Crystal record: PtReS2Se2 (P3m1)

This crystal was modelled from MoReS2Se2 (P3m1; itself made from MoS2 by substitution) by replacing Mo by Pt.

How was it computed?
PBE+D3(BJ): plane-wave DFT (GPAW), gave the structure

Computing times, on virtual CPUs of a shared server
Method | k-points | One run
PBE+D3(BJ) (GPAW) | 13×13×3 | 1.8 min on 2 CPUs
r2SCAN+rVV10 (VASP) | 13×13×3 | not given
One run is the wall time to compute the 6-atom cell from scratch, at fixed geometry with those k-points, plus any analysis of its bands, orbitals and charges, which differs between methods.

A machine-learned potential finds that this structure, once disturbed, distorts and gains at least 171 meV per atom. The density of states is a broadened average over interpolated bands, and can be 20% or more from the value at the Fermi level itself. The formation energy's elemental references include the S8 molecule.

Where are the atoms?
{"space_group": "P3m1 (No. 156)", "abc_angstrom": [3.285, 3.285, 11.849], "angles": [90, 90, 120], "sites": [["S", "1b", 0.3333, 0.6667, 0.6289], ["S", "1a", 0, 0, 0.1095], ["Se", "1a", 0, 0, 0.3835], ["Se", "1b", 0.3333, 0.6667, 0.8955], ["Pt", "1b", 0.3333, 0.6667, 0.2319], ["Re", "1a", 0, 0, 0.7506]]}

What does the calculation predict?
Formation energy (eV/atom): PBE+D3(BJ) gives −0.071
Volume per atom (Å³): PBE+D3(BJ) gives 18.45
Density of states at E_F (states/eV per atom): PBE+D3(BJ) gives 0.76

It has no band gap in PBE+D3(BJ), and the states at the Fermi level are mainly Re d and Pt d.